Relaxed structures: NbWS4

One point defect at a time was put into a sheet of NbWS4: S vacancy (next to 2 Nb and 1 W); Nb vacancy. The perfect cell has 36 atoms. Its lattice was held, and the atoms relaxed.

A sheet of NbWS4, relaxed in LDA (GPAW):
36
Lattice="-5.5731 9.6279 0 -5.5731 -9.6279 0 0 0 16.1519" pbc="T T F"
S -9.264 -3.209 6.525
S -3.691 -3.209 6.525
S -9.264 0 6.525
S -3.691 0 6.525
S -9.264 3.209 6.525
S -3.691 3.209 6.525
S -6.536 -4.814 6.555
S -6.536 -1.605 6.555
S -0.963 -1.605 6.555
S -6.536 1.605 6.555
S -0.963 1.605 6.555
S -6.536 4.814 6.555
Nb -4.625 -4.814 8.078
W -7.455 -3.209 8.078
W -1.882 -3.209 8.078
Nb -10.198 -1.605 8.078
Nb -4.625 -1.605 8.078
W -7.455 0 8.078
W -1.882 0 8.078
Nb -10.198 1.605 8.078
Nb -4.625 1.605 8.078
W -7.455 3.209 8.078
W -1.882 3.209 8.078
Nb -4.625 4.814 8.078
S -6.536 -4.814 9.601
S -9.264 -3.209 9.631
S -3.691 -3.209 9.631
S -6.536 -1.605 9.601
S -0.963 -1.605 9.601
S -9.264 0 9.631
S -3.691 0 9.631
S -6.536 1.605 9.601
S -0.963 1.605 9.601
S -9.264 3.209 9.631
S -3.691 3.209 9.631
S -6.536 4.814 9.601

A neutral S vacancy (next to 2 Nb and 1 W) in a sheet of NbWS4, 36-atom cell, relaxed in LDA (GPAW):
35
Lattice="-5.5731 9.6279 0 -5.5731 -9.6279 0 0 0 16.1519" pbc="T T F"
S -6.551 -4.796 6.547
S -3.693 -3.215 6.493
S -9.27 -3.141 6.542
S -3.669 0 6.53
S -9.27 3.141 6.542
S -3.693 3.215 6.493
S -6.551 4.796 6.547
S -6.481 -8.035 6.566
S -6.601 -1.546 6.574
S -6.601 1.546 6.574
S -6.481 8.035 6.566
Nb -4.627 -4.807 8.051
W -7.456 -3.185 8.089
W -1.895 -3.212 8.057
Nb -10.176 -1.563 8.111
Nb -4.623 -1.626 8.055
W -7.468 0 8.138
W -1.855 0 8.085
Nb -10.176 1.563 8.111
Nb -4.623 1.626 8.055
W -7.456 3.185 8.089
W -1.895 3.212 8.057
Nb -4.627 4.807 8.051
S -6.535 -4.824 9.58
S -9.286 -3.198 9.626
S -3.694 -3.214 9.62
S -6.52 -1.594 9.625
S -0.949 -1.623 9.599
S -3.697 0 9.604
S -6.52 1.594 9.625
S -0.949 1.623 9.599
S -9.286 3.198 9.626
S -3.694 3.214 9.62
S -6.535 4.824 9.58
S -9.258 0 9.68

A neutral Nb vacancy in a sheet of NbWS4, 36-atom cell, relaxed in LDA (GPAW):
35
Lattice="-5.5731 9.6279 0 -5.5731 -9.6279 0 0 0 16.1519" pbc="T T F"
S -3.691 -3.256 6.529
S -9.264 -3.162 6.529
S -6.532 -1.625 6.541
S -3.712 -0.01 6.519
S -6.541 1.605 6.55
S -3.712 3.22 6.519
S -6.532 4.835 6.541
S -6.537 -4.848 6.555
S -0.964 -1.571 6.555
S -9.242 0.103 6.6
S -0.998 1.605 6.595
S -9.242 3.106 6.6
Nb -4.62 -4.882 8.078
W -7.451 -3.207 8.078
W -1.878 -3.211 8.078
Nb -4.633 -1.629 8.078
Nb -10.193 -1.537 8.078
W -7.398 -0.022 8.078
W -1.914 0.006 8.078
Nb -4.622 1.605 8.078
W -7.398 3.231 8.078
W -1.914 3.203 8.078
Nb -4.633 4.838 8.078
S -6.537 -4.848 9.601
S -3.691 -3.256 9.627
S -9.264 -3.162 9.627
S -6.532 -1.625 9.615
S -0.964 -1.571 9.601
S -3.712 -0.01 9.637
S -9.242 0.103 9.556
S -6.541 1.605 9.606
S -0.998 1.605 9.561
S -9.242 3.106 9.556
S -3.712 3.22 9.637
S -6.532 4.835 9.615
